Relaxed structures: Sr2CrTaO6

In Sr2CrTaO6, a fraction x of the Sr atoms was replaced by Ba. Every composition used one cell of 10 atoms with 2 of these sites, and the atoms and the lattice relaxed.

Sr2CrTaO6 (I4/m), spin-polarized, not the ground state, relaxed in HSE06 (our DFT code):
{"group": "I4/m", "cell": {"a": 5.557, "c": 7.908}, "sites": [["Cr", "2a", 0, 0, 0], ["O", "4e", 0, 0, 0.2504], ["O", "8h", 0.2225, 0.7233, 0.5], ["Sr", "4d", 0, 0.5, 0.25], ["Ta", "2b", 0, 0, 0.5]]}

BaSrCrTaO6 (F-43m), spin-polarized, not the ground state, relaxed in PBEsol (our DFT code):
{"group": "F-43m", "cell": {"a": 7.923}, "sites": [["Ba", "4d", 0.25, 0.25, 0.75], ["Cr", "4a", 0, 0, 0], ["O", "24f", 0, 0, 0.2494], ["Sr", "4c", 0.25, 0.25, 0.25], ["Ta", "4b", 0, 0, 0.5]]}

BaSrCrTaO6 (F-43m), spin-polarized, not the ground state, relaxed in r2SCAN (our DFT code):
{"group": "F-43m", "cell": {"a": 7.976}, "sites": [["Ba", "4d", 0.25, 0.25, 0.75], ["Cr", "4a", 0, 0, 0], ["O", "24f", 0, 0, 0.2507], ["Sr", "4c", 0.25, 0.25, 0.25], ["Ta", "4b", 0, 0, 0.5]]}

BaSrCrTaO6 (F-43m), spin-polarized, not the ground state, relaxed in TM (VASP):
{"group": "F-43m", "cell": {"a": 7.982}, "sites": [["Ba", "4d", 0.25, 0.25, 0.75], ["Cr", "4a", 0, 0, 0], ["O", "24f", 0, 0, 0.25], ["Sr", "4c", 0.25, 0.25, 0.25], ["Ta", "4b", 0, 0, 0.5]]}

Ba2CrTaO6 (Fm-3m), spin-polarized, not the ground state, relaxed in HSE06 (our DFT code):
{"group": "Fm-3m", "cell": {"a": 8.039}, "sites": [["Ba", "8c", 0.25, 0.25, 0.25], ["Cr", "4a", 0, 0, 0], ["O", "24e", 0, 0, 0.2519], ["Ta", "4b", 0, 0, 0.5]]}

Ba2CrTaO6 (Fm-3m), spin-polarized, not the ground state, relaxed in PBEsol (our DFT code):
{"group": "Fm-3m", "cell": {"a": 7.994}, "sites": [["Ba", "8c", 0.25, 0.25, 0.25], ["Cr", "4a", 0, 0, 0], ["O", "24e", 0, 0, 0.2503], ["Ta", "4b", 0, 0, 0.5]]}

Ba2CrTaO6 (Fm-3m), spin-polarized, not the ground state, relaxed in r2SCAN (our DFT code):
{"group": "Fm-3m", "cell": {"a": 8.056}, "sites": [["Ba", "8c", 0.25, 0.25, 0.25], ["Cr", "4a", 0, 0, 0], ["O", "24e", 0, 0, 0.2517], ["Ta", "4b", 0, 0, 0.5]]}
